Trigonal BiSb3Se3Te3 from first principles

The starting structure is that of Sb2Te3 (R-3m), with 1/4 of the Sb replaced by Bi and 1/2 of the Te replaced by Se in one ordered arrangement.

How was it computed?
VASP relaxed the cell in PBE+D3(BJ), with PBE PAW potentials (Se, Sb, Te, Bi_d), a 450 eV cutoff, Gaussian smearing of 0.02 eV. That geometry also served for the hybrid HSE06 (VASP). A copy was also relaxed with the machine-learned potential MACE-MPA-0+D3(BJ).

Computing times, on virtual CPUs of a shared server
Method | k-points | One run
PBE+D3(BJ) (VASP) | 7×7×1 | 3.1 min on 1 CPU
r2SCAN+D4 (VASP) | 7×7×1 | 17 min on 1 CPU
HSE06 (VASP) | 4×4×1 | 12 min on 2 CPUs
MACE-MPA-0+D3(BJ) | n/a | under 1 s on 1 CPU
One run is the wall time to compute the 10-atom cell from scratch, at fixed geometry with those k-points, plus any analysis of its bands, orbitals and charges, which differs between methods.

Spin-orbit coupling is left out of the properties listed below, though the crystal holds Bi and Te. A review of the runs doubts the band gap from HSE06 (VASP), as the step to a band edge, which was taken from another method's bands, may not hold here.

Where are the atoms?
Trigonal, R3m (No. 160, hexagonal axes), with a = 4.179 Å, c = 57.887 Å
Se 3a (0, 0, 0.8966), 3a (0, 0, 0.0018), 3a (0, 0, 0.3912)
Sb 3a (0, 0, 0.6986), 3a (0, 0, 0.7978), 3a (0, 0, 0.3037)
Te 3a (0, 0, 0.6069), 3a (0, 0, 0.1010), 3a (0, 0, 0.4998)
Bi 3a (0, 0, 0.2026)

Bi has 3 Se at 2.88 and 3 Te at 3.19 Å.

What does the calculation predict?
Method | Band gap (eV) | Formation energy (eV/atom) | Volume per atom (Å³) | Bulk modulus (GPa)
PBE+D3(BJ) | 0.13 | −0.225 | 29.19 | n/a
HSE06 | 0.29 | n/a | n/a | n/a
MACE-MPA-0+D3(BJ) | n/a | −0.253 | 29.35 | 34

The PBE+D3(BJ) gap is so narrow that the bands may be crossed or inverted.

What is known of its stability?
At 0 K, MACE-MPA-0+D3(BJ) finds no imaginary vibration in a supercell of 40 atoms.